Crystal record: NaKH2S2 (Pccm)

This crystal was modelled from NaAgH2S2 (Pma2; itself made from NaOH by substitution) by replacing Ag by K.

Method
The geometry is from PBE (GPAW, 550 eV cutoff) under symmetry constraints. Values from the machine-learned potential PET-OMat-S follow a separate relaxation.

Computing times, on virtual CPUs of a shared server
Method | k-points | One run
PBE (GPAW) | 3×4×4 | 2.6 min on 2 CPUs
PET-OMat-S | n/a | under 1 s on 1 CPU
One run is the wall time to compute the 12-atom cell from scratch, at fixed geometry with those k-points, plus any analysis of its bands, orbitals and charges, which differs between methods.

The cell's proportions changed by 32% as it relaxed. A machine-learned potential finds that this structure, once disturbed, distorts and gains at least 13 meV per atom. The formation energy's elemental references include the S8 molecule.

Properties
Property | PBE | PET-OMat-S
Band gap (eV) | 2.98 | n/a
Formation energy (eV/atom) | −0.727 | −0.738
Volume per atom (Å³) | 24.86 | 25.89
Bulk modulus (GPa) | n/a | 11
Harmonic-mean electron mass (m_e) | 0.434 | n/a

In PBE the gap is direct; the valence edge is mainly S p.

Stability
At 0 K, PET-OMat-S finds no imaginary vibration in a supercell of 24 atoms.

Structure
{"space_group": "Pccm (No. 49)", "abc_angstrom": [4.867, 7.655, 8.006], "angles": [90, 90, 90], "sites": [["H", "4q", 0.4763, 0.145, 0], ["Na", "2e", 0, 0, 0.25], ["S", "4q", 0.2292, 0.2271, 0], ["K", "2h", 0.5, 0.5, 0.25]]}

K has 4 S at 3.18 Å; Na has 4 S at 2.88 Å.